Relaxed structures: HfZr2Ni4Ge2Si2

In HfZr2Ni4Ge2Si2, every Ni atom was replaced by Ru, Pd or Pt. Each began in the structure of HfZr2Ni4Ge2Si2, and the atoms and the lattice relaxed within its symmetry.

HfZr2Ni4Ge2Si2 (Immm), relaxed in PBEsol (our DFT code):
{"group": "Immm", "cell": {"a": 3.849, "b": 6.38, "c": 12.736}, "sites": [["Ge", "4h", 0, 0.2022, 0.5], ["Hf", "2a", 0, 0, 0], ["Ni", "8l", 0, 0.3017, 0.3194], ["Si", "4i", 0, 0, 0.2132], ["Zr", "4j", 0, 0.5, 0.128]]}

HfZr2Ni4Ge2Si2 (Immm), relaxed in SOGGA (VASP):
{"group": "Immm", "cell": {"a": 3.841, "b": 6.359, "c": 12.71}, "sites": [["Ge", "4h", 0, 0.2019, 0.5], ["Hf", "2a", 0, 0, 0], ["Ni", "8l", 0, 0.302, 0.3197], ["Si", "4i", 0, 0, 0.2133], ["Zr", "4j", 0, 0.5, 0.128]]}

HfZr2Ni4Ge2Si2 (Immm), relaxed in HSE06 (our DFT code):
{"group": "Immm", "cell": {"a": 3.863, "b": 6.403, "c": 12.797}, "sites": [["Ge", "4h", 0, 0.2007, 0.5], ["Hf", "2a", 0, 0, 0], ["Ni", "8l", 0, 0.3011, 0.3192], ["Si", "4i", 0, 0, 0.2131], ["Zr", "4j", 0, 0.5, 0.1292]]}

HfZr2Ni4Ge2Si2 (Immm), relaxed in HSEsol (our DFT code):
{"group": "Immm", "cell": {"a": 3.835, "b": 6.348, "c": 12.692}, "sites": [["Ge", "4h", 0, 0.201, 0.5], ["Hf", "2a", 0, 0, 0], ["Ni", "8l", 0, 0.3011, 0.3191], ["Si", "4i", 0, 0, 0.213], ["Zr", "4j", 0, 0.5, 0.129]]}

HfZr2Ru4Ge2Si2 (Immm), relaxed in PBEsol (our DFT code):
{"group": "Immm", "cell": {"a": 3.829, "b": 6.836, "c": 13.185}, "sites": [["Ge", "4h", 0, 0.1974, 0.5], ["Hf", "2a", 0, 0, 0], ["Ru", "8l", 0, 0.3017, 0.3244], ["Si", "4i", 0, 0, 0.2179], ["Zr", "4j", 0, 0.5, 0.1254]]}

HfZr2Ru4Ge2Si2 (Immm), relaxed in SOGGA (VASP):
{"group": "Immm", "cell": {"a": 3.817, "b": 6.82, "c": 13.152}, "sites": [["Ge", "4h", 0, 0.1969, 0.5], ["Hf", "2a", 0, 0, 0], ["Ru", "8l", 0, 0.3018, 0.3245], ["Si", "4i", 0, 0, 0.218], ["Zr", "4j", 0, 0.5, 0.1254]]}

HfZr2Ru4Ge2Si2 (Immm), relaxed in HSE06 (our DFT code):
{"group": "Immm", "cell": {"a": 3.844, "b": 6.825, "c": 13.218}, "sites": [["Ge", "4h", 0, 0.1962, 0.5], ["Hf", "2a", 0, 0, 0], ["Ru", "8l", 0, 0.3013, 0.325], ["Si", "4i", 0, 0, 0.2182], ["Zr", "4j", 0, 0.5, 0.1274]]}

HfZr2Ru4Ge2Si2 (Immm), relaxed in HSEsol (our DFT code):
{"group": "Immm", "cell": {"a": 3.82, "b": 6.777, "c": 13.136}, "sites": [["Ge", "4h", 0, 0.1962, 0.5], ["Hf", "2a", 0, 0, 0], ["Ru", "8l", 0, 0.3012, 0.325], ["Si", "4i", 0, 0, 0.218], ["Zr", "4j", 0, 0.5, 0.1271]]}

HfZr2Pd4Ge2Si2 (Immm), relaxed in PBEsol (our DFT code):
{"group": "Immm", "cell": {"a": 3.977, "b": 6.76, "c": 13.213}, "sites": [["Ge", "4h", 0, 0.1967, 0.5], ["Hf", "2a", 0, 0, 0], ["Pd", "8l", 0, 0.2975, 0.3216], ["Si", "4i", 0, 0, 0.2132], ["Zr", "4j", 0, 0.5, 0.1223]]}

HfZr2Pd4Ge2Si2 (Immm), relaxed in SOGGA (VASP):
{"group": "Immm", "cell": {"a": 3.966, "b": 6.74, "c": 13.173}, "sites": [["Ge", "4h", 0, 0.1964, 0.5], ["Hf", "2a", 0, 0, 0], ["Pd", "8l", 0, 0.2978, 0.3217], ["Si", "4i", 0, 0, 0.2134], ["Zr", "4j", 0, 0.5, 0.1224]]}

HfZr2Pd4Ge2Si2 (Immm), relaxed in HSE06 (our DFT code):
{"group": "Immm", "cell": {"a": 3.996, "b": 6.788, "c": 13.272}, "sites": [["Ge", "4h", 0, 0.1951, 0.5], ["Hf", "2a", 0, 0, 0], ["Pd", "8l", 0, 0.2971, 0.3216], ["Si", "4i", 0, 0, 0.2133], ["Zr", "4j", 0, 0.5, 0.1232]]}

HfZr2Pd4Ge2Si2 (Immm), relaxed in HSEsol (our DFT code):
{"group": "Immm", "cell": {"a": 3.969, "b": 6.733, "c": 13.169}, "sites": [["Ge", "4h", 0, 0.1953, 0.5], ["Hf", "2a", 0, 0, 0], ["Pd", "8l", 0, 0.2971, 0.3216], ["Si", "4i", 0, 0, 0.2131], ["Zr", "4j", 0, 0.5, 0.123]]}

HfZr2Pt4Ge2Si2 (Immm), relaxed in PBEsol (our DFT code):
{"group": "Immm", "cell": {"a": 4.015, "b": 6.772, "c": 13.227}, "sites": [["Ge", "4h", 0, 0.1959, 0.5], ["Hf", "2a", 0, 0, 0], ["Pt", "8l", 0, 0.295, 0.322], ["Si", "4i", 0, 0, 0.2118], ["Zr", "4j", 0, 0.5, 0.1215]]}

HfZr2Pt4Ge2Si2 (Immm), relaxed in SOGGA (VASP):
{"group": "Immm", "cell": {"a": 4.001, "b": 6.754, "c": 13.183}, "sites": [["Ge", "4h", 0, 0.1954, 0.5], ["Hf", "2a", 0, 0, 0], ["Pt", "8l", 0, 0.2955, 0.3221], ["Si", "4i", 0, 0, 0.212], ["Zr", "4j", 0, 0.5, 0.1217]]}

HfZr2Pt4Ge2Si2 (Immm), relaxed in HSE06 (our DFT code):
{"group": "Immm", "cell": {"a": 4.031, "b": 6.794, "c": 13.248}, "sites": [["Ge", "4h", 0, 0.1943, 0.5], ["Hf", "2a", 0, 0, 0], ["Pt", "8l", 0, 0.2946, 0.3219], ["Si", "4i", 0, 0, 0.2116], ["Zr", "4j", 0, 0.5, 0.1225]]}

HfZr2Pt4Ge2Si2 (Immm), relaxed in HSEsol (our DFT code):
{"group": "Immm", "cell": {"a": 4.004, "b": 6.751, "c": 13.157}, "sites": [["Ge", "4h", 0, 0.1943, 0.5], ["Hf", "2a", 0, 0, 0], ["Pt", "8l", 0, 0.2948, 0.3219], ["Si", "4i", 0, 0, 0.2115], ["Zr", "4j", 0, 0.5, 0.1224]]}

HfZr2Ru4Ge2Si2 (Immm), held on the lattice of HfZr2Ni4Ge2Si2, relaxed in r2SCAN (our DFT code):
{"group": "Immm", "cell": {"a": 3.868, "b": 6.408, "c": 12.812}, "sites": [["Ge", "4h", 0, 0.1978, 0.5], ["Hf", "2a", 0, 0, 0], ["Ru", "8l", 0, 0.2979, 0.3238], ["Si", "4i", 0, 0, 0.2123], ["Zr", "4j", 0, 0.5, 0.1248]]}

HfZr2Ru4Ge2Si2 (Immm), held on the lattice of HfZr2Ni4Ge2Si2, relaxed in PBEsol (our DFT code):
{"group": "Immm", "cell": {"a": 3.849, "b": 6.38, "c": 12.736}, "sites": [["Ge", "4h", 0, 0.1983, 0.5], ["Hf", "2a", 0, 0, 0], ["Ru", "8l", 0, 0.298, 0.3234], ["Si", "4i", 0, 0, 0.2119], ["Zr", "4j", 0, 0.5, 0.1237]]}

HfZr2Ru4Ge2Si2 (Immm), held on the lattice of HfZr2Ni4Ge2Si2, relaxed in SOGGA (VASP):
{"group": "Immm", "cell": {"a": 3.842, "b": 6.357, "c": 12.711}, "sites": [["Ge", "4h", 0, 0.198, 0.5], ["Hf", "2a", 0, 0, 0], ["Ru", "8l", 0, 0.298, 0.3234], ["Si", "4i", 0, 0, 0.2119], ["Zr", "4j", 0, 0.5, 0.1237]]}

HfZr2Ru4Ge2Si2 (Immm), held on the lattice of HfZr2Ni4Ge2Si2, relaxed in HSE06 (our DFT code):
{"group": "Immm", "cell": {"a": 3.863, "b": 6.403, "c": 12.798}, "sites": [["Ge", "4h", 0, 0.1968, 0.5], ["Hf", "2a", 0, 0, 0], ["Ru", "8l", 0, 0.2982, 0.324], ["Si", "4i", 0, 0, 0.2134], ["Zr", "4j", 0, 0.5, 0.1258]]}

HfZr2Ru4Ge2Si2 (Immm), held on the lattice of HfZr2Ni4Ge2Si2, relaxed in HSEsol (our DFT code):
{"group": "Immm", "cell": {"a": 3.835, "b": 6.348, "c": 12.693}, "sites": [["Ge", "4h", 0, 0.1971, 0.5], ["Hf", "2a", 0, 0, 0], ["Ru", "8l", 0, 0.2979, 0.324], ["Si", "4i", 0, 0, 0.2128], ["Zr", "4j", 0, 0.5, 0.1255]]}
